Relaxed structures: FeNiAl2

In FeNiAl2, one Ni atom in 8 was replaced by Cu or Au. All runs used one cell of 32 atoms, in which the atoms and the lattice relaxed.

FeNiAl2 (P4/mmm), relaxed in r2SCAN:
{"group": "P4/mmm", "cell": {"a": 2.875, "c": 5.601}, "sites": [["Al", "2g", 0, 0, 0.2607], ["Fe", "1d", 0.5, 0.5, 0.5], ["Ni", "1c", 0.5, 0.5, 0]]}

FeNiAl2 (P4/mmm), relaxed in HSE06:
{"group": "P4/mmm", "cell": {"a": 2.868, "c": 5.596}, "sites": [["Al", "2g", 0, 0, 0.2645], ["Fe", "1d", 0.5, 0.5, 0.5], ["Ni", "1c", 0.5, 0.5, 0]]}

FeNiAl2 (P4/mmm), relaxed in HISS:
{"group": "P4/mmm", "cell": {"a": 2.852, "c": 5.579}, "sites": [["Al", "2g", 0, 0, 0.2652], ["Fe", "1d", 0.5, 0.5, 0.5], ["Ni", "1c", 0.5, 0.5, 0]]}

Cu substituting for Ni in FeNiAl2 (P4/mmm), 1 in 8, relaxed in r2SCAN:
{"group": "I4/mmm", "cell": {"a": 8.156, "c": 11.2}, "sites": [["Al", "16n", 0, 0.2495, 0.3695], ["Al", "16n", 0, 0.2536, 0.1312], ["Cu", "2a", 0, 0, 0], ["Fe", "4d", 0, 0.5, 0.25], ["Fe", "4e", 0, 0, 0.2476], ["Fe", "8f", 0.25, 0.25, 0.25], ["Ni", "2b", 0, 0, 0.5], ["Ni", "4c", 0, 0.5, 0], ["Ni", "8h", 0.2486, 0.2486, 0.5]]}

Cu substituting for Ni in FeNiAl2 (P4/mmm), 1 in 8, relaxed in PBEsol:
{"group": "I4/mmm", "cell": {"a": 8.142, "c": 11.208}, "sites": [["Al", "16n", 0, 0.2493, 0.3702], ["Al", "16n", 0, 0.2536, 0.1304], ["Cu", "2a", 0, 0, 0], ["Fe", "4d", 0, 0.5, 0.25], ["Fe", "4e", 0, 0, 0.2473], ["Fe", "8f", 0.25, 0.25, 0.25], ["Ni", "2b", 0, 0, 0.5], ["Ni", "4c", 0, 0.5, 0], ["Ni", "8h", 0.2485, 0.2485, 0.5]]}

Cu substituting for Ni in FeNiAl2 (P4/mmm), 1 in 8, relaxed in HSE06:
{"group": "I4/mmm", "cell": {"a": 8.137, "c": 11.192}, "sites": [["Al", "16n", 0, 0.2492, 0.3679], ["Al", "16n", 0, 0.254, 0.1332], ["Cu", "2a", 0, 0, 0], ["Fe", "4d", 0, 0.5, 0.25], ["Fe", "4e", 0, 0, 0.2477], ["Fe", "8f", 0.25, 0.25, 0.25], ["Ni", "2b", 0, 0, 0.5], ["Ni", "4c", 0, 0.5, 0], ["Ni", "8h", 0.2486, 0.2486, 0.5]]}

Cu substituting for Ni in FeNiAl2 (P4/mmm), 1 in 8, relaxed in HISS:
{"group": "I4/mmm", "cell": {"a": 8.095, "c": 11.151}, "sites": [["Al", "16n", 0, 0.2492, 0.3677], ["Al", "16n", 0, 0.254, 0.1337], ["Cu", "2a", 0, 0, 0], ["Fe", "4d", 0, 0.5, 0.25], ["Fe", "4e", 0, 0, 0.2479], ["Fe", "8f", 0.25, 0.25, 0.25], ["Ni", "2b", 0, 0, 0.5], ["Ni", "4c", 0, 0.5, 0], ["Ni", "8h", 0.2487, 0.2487, 0.5]]}

Au substituting for Ni in FeNiAl2 (P4/mmm), 1 in 8, relaxed in r2SCAN:
{"group": "I4/mmm", "cell": {"a": 8.192, "c": 11.276}, "sites": [["Al", "16n", 0, 0.2488, 0.3701], ["Al", "16n", 0, 0.2581, 0.1344], ["Au", "2a", 0, 0, 0], ["Fe", "4d", 0, 0.5, 0.25], ["Fe", "4e", 0, 0, 0.2494], ["Fe", "8f", 0.25, 0.25, 0.25], ["Ni", "2b", 0, 0, 0.5], ["Ni", "4c", 0, 0.5, 0], ["Ni", "8h", 0.2484, 0.2484, 0.5]]}

Au substituting for Ni in FeNiAl2 (P4/mmm), 1 in 8, relaxed in PBEsol:
{"group": "I4/mmm", "cell": {"a": 8.181, "c": 11.275}, "sites": [["Al", "16n", 0, 0.2488, 0.3709], ["Al", "16n", 0, 0.2583, 0.1337], ["Au", "2a", 0, 0, 0], ["Fe", "4d", 0, 0.5, 0.25], ["Fe", "4e", 0, 0, 0.2492], ["Fe", "8f", 0.25, 0.25, 0.25], ["Ni", "2b", 0, 0, 0.5], ["Ni", "4c", 0, 0.5, 0], ["Ni", "8h", 0.2487, 0.2487, 0.5]]}

Au substituting for Ni in FeNiAl2 (P4/mmm), 1 in 8, relaxed in HSE06:
{"group": "I4/mmm", "cell": {"a": 8.168, "c": 11.268}, "sites": [["Al", "16n", 0, 0.2486, 0.3686], ["Al", "16n", 0, 0.258, 0.1361], ["Au", "2a", 0, 0, 0], ["Fe", "4d", 0, 0.5, 0.25], ["Fe", "4e", 0, 0, 0.2492], ["Fe", "8f", 0.25, 0.25, 0.25], ["Ni", "2b", 0, 0, 0.5], ["Ni", "4c", 0, 0.5, 0], ["Ni", "8h", 0.2485, 0.2485, 0.5]]}

Au substituting for Ni in FeNiAl2 (P4/mmm), 1 in 8, relaxed in HISS:
{"group": "I4/mmm", "cell": {"a": 8.127, "c": 11.225}, "sites": [["Al", "16n", 0, 0.2486, 0.3684], ["Al", "16n", 0, 0.258, 0.1365], ["Au", "2a", 0, 0, 0], ["Fe", "4d", 0, 0.5, 0.25], ["Fe", "4e", 0, 0, 0.2493], ["Fe", "8f", 0.25, 0.25, 0.25], ["Ni", "2b", 0, 0, 0.5], ["Ni", "4c", 0, 0.5, 0], ["Ni", "8h", 0.2487, 0.2487, 0.5]]}
